Relaxed structures: GaAl3N4

In GaAl3N4, every N atom was replaced by P, As or Sb. Each began in the structure of GaAl3N4, and the atoms and the lattice relaxed within its symmetry.

GaAl3P4 (Cc), relaxed in r2SCAN (VASP):
{"group": "Cc", "cell": {"a": 13.394, "b": 7.732, "c": 6.697, "beta": 109.48}, "sites": [["Al", "4a", 0.1252, 0.125, 0.4999], ["Al", "4a", 0.3748, 0.3749, 0.4998], ["Al", "4a", 0.3749, 0.1248, 0.0001], ["Ga", "4a", 0.1251, 0.3754, 0.0001], ["P", "4a", 0.0624, 0.1249, 0.1248], ["P", "4a", 0.0624, 0.3747, 0.6251], ["P", "4a", 0.3126, 0.125, 0.6251], ["P", "4a", 0.3127, 0.375, 0.1251]]}

GaAl3P4 (Cc), relaxed in PBEsol (VASP):
{"group": "Cc", "cell": {"a": 13.384, "b": 7.727, "c": 6.691, "beta": 109.48}, "sites": [["Al", "4a", 0.1251, 0.1251, 0.4999], ["Al", "4a", 0.3748, 0.3749, 0.4998], ["Al", "4a", 0.375, 0.1249, 0.0003], ["Ga", "4a", 0.125, 0.3756, 0], ["P", "4a", 0.0625, 0.1255, 0.1243], ["P", "4a", 0.0626, 0.3752, 0.6256], ["P", "4a", 0.3123, 0.3751, 0.1248], ["P", "4a", 0.3126, 0.125, 0.6253]]}

GaAl3As4 (Cc), relaxed in r2SCAN (VASP):
{"group": "Cc", "cell": {"a": 13.903, "b": 8.026, "c": 6.951, "beta": 109.48}, "sites": [["Al", "4a", 0.1253, 0.1251, 0.4999], ["Al", "4a", 0.3747, 0.3748, 0.4999], ["Al", "4a", 0.3748, 0.1246, 0.0001], ["As", "4a", 0.0623, 0.1245, 0.1249], ["As", "4a", 0.0623, 0.3747, 0.6246], ["As", "4a", 0.3126, 0.125, 0.6253], ["As", "4a", 0.3129, 0.3749, 0.1253], ["Ga", "4a", 0.1251, 0.3749, 0]]}
